Relaxed structures: InGa2AlSb4

A uniaxial stress strained InGa2AlSb4 along [100]. Positive strain is tensile. Indices refer to the conventional cell of the ordered crystal (Cm). The atoms and the rest of the lattice relaxed, so that the only stress is the imposed one.

InGa2AlSb4 (Cm), +0.5% uniaxial strain along [100], relaxed in PBE (VASP):
{"group": "Cm", "cell": {"a": 14.899, "b": 4.467, "c": 7.745, "beta": 100.12}, "sites": [["Al", "2a", 0.2519, 0.5, 0.2542], ["Ga", "2a", 0.0001, 0.5, 0.5006], ["Ga", "2a", 0.2482, 0, 0.7442], ["In", "2a", 0.4988, 0.5, 0.9992], ["Sb", "2a", 0.064, 0, 0.676], ["Sb", "2a", 0.0681, 0.5, 0.2034], ["Sb", "2a", 0.3038, 0.5, 0.934], ["Sb", "2a", 0.3152, 0, 0.4383]]}

InGa2AlSb4 (Cm), +1% uniaxial strain along [100], relaxed in PBE (VASP):
{"group": "Cm", "cell": {"a": 14.974, "b": 4.465, "c": 7.737, "beta": 100.23}, "sites": [["Al", "2a", 0.2517, 0.5, 0.2542], ["Ga", "2a", 0.2479, 0, 0.7441], ["Ga", "2a", 0.4999, 0, 0.5004], ["In", "2a", 0.4987, 0.5, 0.999], ["Sb", "2a", 0.0641, 0, 0.6761], ["Sb", "2a", 0.0683, 0.5, 0.2036], ["Sb", "2a", 0.304, 0.5, 0.9342], ["Sb", "2a", 0.3153, 0, 0.4385]]}

InGa2AlSb4 (Cm), +1.5% uniaxial strain along [100], relaxed in PBE (VASP):
{"group": "Cm", "cell": {"a": 15.048, "b": 4.462, "c": 7.728, "beta": 100.35}, "sites": [["Al", "2a", 0.2515, 0.5, 0.2541], ["Ga", "2a", 0.2478, 0, 0.744], ["Ga", "2a", 0.4998, 0, 0.5002], ["In", "2a", 0.4984, 0.5, 0.9988], ["Sb", "2a", 0.0643, 0, 0.6762], ["Sb", "2a", 0.0684, 0.5, 0.2036], ["Sb", "2a", 0.3042, 0.5, 0.9344], ["Sb", "2a", 0.3155, 0, 0.4386]]}

InGa2AlSb4 (Cm), +1.5% uniaxial strain along [100], other dimensions held, relaxed in PBE (VASP):
{"group": "Cm", "cell": {"a": 15.048, "b": 4.47, "c": 7.758, "beta": 100.16}, "sites": [["Al", "2a", 0.2516, 0.5, 0.2541], ["Ga", "2a", 0.2478, 0, 0.7442], ["Ga", "2a", 0.4998, 0, 0.5001], ["In", "2a", 0.4986, 0.5, 0.9989], ["Sb", "2a", 0.0642, 0, 0.6762], ["Sb", "2a", 0.0684, 0.5, 0.2035], ["Sb", "2a", 0.3042, 0.5, 0.9344], ["Sb", "2a", 0.3154, 0, 0.4385]]}
